Trigonal SnAs2S2Te2 from first principles

This crystal was built from SnSb2S2Te2 (R3m; itself made from GeSb2Te4 by substitution) by replacing Sb by As.

r2SCAN+rVV10: meta-GGA DFT (our DFT code), gave the structure
rVV10: plane-wave DFT (our DFT code), relaxed for itself

Computing times, on virtual CPUs of a shared AMD EPYC server
Method | k-points | One run
r2SCAN+rVV10 (our DFT code) | 10×10×10 | 3.8 min on 1 CPU
r2SCAN+rVV10 (VASP) | 10×10×10 | not given
rVV10 (our DFT code) | 10×10×10 | 2.7 min on 1 CPU
r2SCAN-L (VASP) | 10×10×10 | not given
r2SCAN (our DFT code) | 10×10×10 | 2.2 min on 1 CPU
HSE06 (our DFT code) | 10×10×10 | 1.9 min on 16 CPUs
One run is the wall time to compute the 7-atom cell from scratch, at fixed geometry with those k-points, plus any analysis of its bands, orbitals and charges, which differs between methods.

A machine-learned potential finds that this structure, once disturbed, distorts and gains at least 11 meV per atom. The formation energy's elemental references include the S8 molecule.

Property | r2SCAN+rVV10 | rVV10
Formation energy (eV/atom) | −0.099 | −0.146
Volume per atom (Å³) | 24.97 | 26.32

It has no band gap in r2SCAN+rVV10.

data_SnAs2S2Te2
_symmetry_space_group_name_H-M 'R3m'
_symmetry_Int_Tables_number 160
_cell_length_a 3.957
_cell_length_b 3.957
_cell_length_c 38.673
_cell_angle_alpha 90
_cell_angle_beta 90
_cell_angle_gamma 120
loop_
_atom_site_label
_atom_site_fract_x
_atom_site_fract_y
_atom_site_fract_z
S1 0 0 0.7062
S2 0 0 0.3023
Sn1 0 0 0.5825
As1 0 0 0.4141
As2 0 0 0.0022
Te1 0 0 0.8704
Te2 0 0 0.1222

Sn has 3 Te at 2.88 Å.